Crystal record: Ir2Cu (Fm-3m)

This crystal was modelled from Co2Cu (I4/mmm; itself made from Al2Cu by substitution) by replacing Co by Ir.

Structure relaxed by PBEsol in the program GPAW. Relaxed separately: the machine-learned potential SevenNet-0.

Computing times, on virtual CPUs of a shared Intel Xeon server
Method | k-points | One run
PBEsol (GPAW) | 13×13×13 | 1.8 min on 2 CPUs
SevenNet-0 | n/a | under 1 s on 1 CPU
One run is the wall time to compute the 3-atom cell from scratch, at fixed geometry with those k-points, plus any analysis of its bands, orbitals and charges, which differs between methods.

A machine-learned potential finds that this structure, once disturbed, distorts and gains at least 475 meV per atom. The Fermi velocity is from interpolated bands, which at times puts it 10 to 20% too low. The density of states is a broadened average over interpolated bands, and can be 20% or more from the value at the Fermi level itself.

The crystal is cubic (Fm-3m). Its primitive cell in POSCAR format:
Ir2Cu
1.0
-1.9888 1.9888 2.8128
1.9888 -1.9888 2.8128
1.9888 1.9888 -2.8128
Ir Cu
2 1
Direct
0.75 0.25 0.5
0.25 0.75 0.5
0.5 0.5 0

At 0 K, SevenNet-0 finds it unstable against strain. In PBEsol it is unstable against its elements.

Method | Formation energy (eV/atom) | Volume per atom (Å³) | Density of states at E_F (states/eV per atom) | Mean Fermi velocity (10⁵ m/s)
PBEsol | 0.854 | 14.83 | 1.46 | 3.6
SevenNet-0 | 0.770 | 15.32 | n/a | n/a

It has no band gap in PBEsol, and the states at the Fermi level are mainly Ir d.